Relaxed structures: HfTiS2Se2

Biaxial strain was applied to a sheet of HfTiS2Se2 in its plane. Positive strain is tensile. Only the atoms relaxed in the strained cells.

A sheet of HfTiS2Se2, relaxed in PBEsol (VASP):
6
Lattice="6.1173 0 0 0 3.5273 0 0 0 16.2363" pbc="T T F"
Se 1.978 0 6.493
S 5.153 1.764 6.745
Ti 0 0 8.118
Hf 3.059 1.764 8.118
S 0.964 1.764 9.491
Se 4.139 0 9.744

A sheet of HfTiS2Se2, +0.5% biaxial strain in its plane, relaxed in PBEsol (VASP):
6
Lattice="6.1479 0 0 0 3.5449 0 0 0 16.2363" pbc="T T F"
Se 1.988 0 6.501
S 5.179 1.772 6.753
Ti 0 0 8.118
Hf 3.074 1.772 8.118
S 0.969 1.772 9.483
Se 4.16 0 9.736

A sheet of HfTiS2Se2, +1% biaxial strain in its plane, relaxed in PBEsol (VASP):
6
Lattice="6.1785 0 0 0 3.5625 0 0 0 16.2363" pbc="T T F"
Se 1.998 0 6.508
S 5.204 1.781 6.761
Ti 0 0 8.118
Hf 3.089 1.781 8.118
S 0.975 1.781 9.475
Se 4.18 0 9.728

A sheet of HfTiS2Se2, +2% biaxial strain in its plane, relaxed in PBEsol (VASP):
6
Lattice="6.2397 0 0 0 3.5978 0 0 0 16.2363" pbc="T T F"
Se 2.018 0 6.525
S 5.254 1.799 6.777
Ti 0 0 8.118
Hf 3.12 1.799 8.118
S 0.986 1.799 9.459
Se 4.221 0 9.712
